Tetragonal Pb2HfSnO6 from first principles

The starting structure is that of SrHfO3 (P4/mbm), with Sr replaced by Pb and half of the Hf replaced by Sn in one ordered arrangement.

The geometry is from PBEsol (GPAW, 800 eV cutoff) under symmetry constraints. Single-point runs followed with the hybrid HSE06@PBE (GPAW). Values from the machine-learned potential SevenNet-0 follow a separate relaxation.

Computing times, on virtual CPUs of a shared server
Method | k-points | One run
PBEsol (GPAW) | 5×5×6 | 7.2 min on 2 CPUs
HSE06@PBE (GPAW) | 3×3×4 | 3.5 min on 4 CPUs
SevenNet-0 | n/a | under 1 s on 1 CPU
One run is the wall time to compute the 10-atom cell from scratch, at fixed geometry with those k-points, plus any analysis of its bands, orbitals and charges, which differs between methods.

A machine-learned potential finds that this structure, once disturbed, distorts and gains at least 14 meV per atom. Spin-orbit coupling is left out of the properties listed below, though the crystal holds Pb.

{"space_group": "P4/m (No. 83)", "abc_angstrom": [5.716, 5.716, 4.161], "angles": [90, 90, 90], "sites": [["O", "4k", 0.2006, 0.2965, 0.5], ["O", "1a", 0, 0, 0], ["O", "1c", 0.5, 0.5, 0], ["Sn", "1b", 0, 0, 0.5], ["Hf", "1d", 0.5, 0.5, 0.5], ["Pb", "2e", 0, 0.5, 0]]}

Property | Method and value
Band gap (eV) | PBEsol gives 2.26, HSE06@PBE gives 3.45
Formation energy (eV/atom) | PBEsol gives −2.014, SevenNet-0 gives −2.021
Volume per atom (Å³) | PBEsol gives 13.60, SevenNet-0 gives 14.09
Bulk modulus (GPa) | SevenNet-0 gives 157
Harmonic-mean electron mass (m_e) | PBEsol gives 0.283
Harmonic-mean hole mass (m_e) | PBEsol gives 0.52

In PBEsol the gap is direct; the valence edge is mainly O p and Pb s; the conduction edge is mainly Pb p and O s.

At 0 K, SevenNet-0 finds it unstable, with imaginary vibration at the zone centre (down to 73i cm⁻¹).